Computed properties of TiNi2P2 (P-3m1)

This crystal was derived from TaNi2P2 (P-3m1) by replacing Ta by Ti.

How was it computed?
Structure relaxed by r2SCAN in our DFT code. Relaxed separately: the hybrid HSE06 (our DFT code).

Computing times, on virtual CPUs of a shared AMD EPYC server
Method | k-points | One run
r2SCAN (our DFT code) | 11×11×6 | 37 s on 1 CPU
mBEEF (VASP) | 11×11×6 | not given
HSE06 (our DFT code) | 9×9×5 | 76 s on 2 CPUs
PBEsol+DMFT (w2dynamics) | 16×16×10 | not given
One run is the wall time to compute the 5-atom cell from scratch, at fixed geometry with those k-points, plus any analysis of its bands, orbitals and charges, which differs between methods. DMFT's k-points and times are for primitive cells, which can have fewer atoms, and one run covers its bands and all the iterations of its loop.

The properties listed below are for a state with no moment on Ni. The formation energy's elemental references include orthorhombic P. The plasma energy is the unscreened one, from the bands' slopes on the Fermi surface, which was sampled on a fine grid of its own, and not on the k-mesh. It is not the plasmon's energy, which is shifted by transitions between bands. Among metals that have been measured, Drude fits to optical data mostly come within 10% of such values for simple and noble metals. They are up to about 40% lower for transition metals and their compounds, and lower still for strongly correlated ones. The mean over directions is a root mean square. The resistivity is only the part that phonons cause in a perfect, ordered crystal, by the Boltzmann equation with harmonic phonons and no thermal expansion. In tests, half of 74 compounds measured 1.1 to 2 times r2SCAN's value, or 1.2 to 2.1 times PBEsol's, in part from their defects. A quarter measured more, carbides often several times as much, and a few about a third less than was computed. The mean over directions is the inverse of the mean conductivity, and is near a polycrystal's value. HSE06 tends to make a metal's bands too wide and its moments too large, so a GGA is often nearer to measurement.

Where are the atoms?
Trigonal, P-3m1 (No. 164), with a = 3.630 Å, c = 5.798 Å
P 2d (2/3, 1/3, 0.253)
Ni 2d (1/3, 2/3, 0.360)
Ti 1a (0, 0, 0)

What does the calculation predict?
Property | Method and value
Formation energy (eV/atom) | r2SCAN gives −0.868, HSE06 gives −0.841
Volume per atom (Å³) | r2SCAN gives 13.23, HSE06 gives 13.12
Resistivity from phonons at 300 K (mean over directions), in μΩ cm | r2SCAN gives 21.6
Drude plasma energy (mean over directions), in eV | r2SCAN gives 5.36

It has no band gap in r2SCAN, and the states at the Fermi level are mainly Ni d and Ti d. It has none in HSE06 either. Dynamical mean-field theory (PBEsol+DMFT in w2dynamics; U = 8.5 eV and J = 0.93 eV on Ni d; U = 3.7 eV and J = 0.57 eV on Ti d; a static U of 2 eV on P p) describes the paramagnet at 600 K. Such results depend on U and J, and some true Mott insulators stay metals. The paramagnet is a Fermi liquid. It has a mass enhancement of 1.2 and no large unscreened d moment.

What is known of its stability?
At 0 K, r2SCAN finds no imaginary vibration in a supercell of 160 atoms.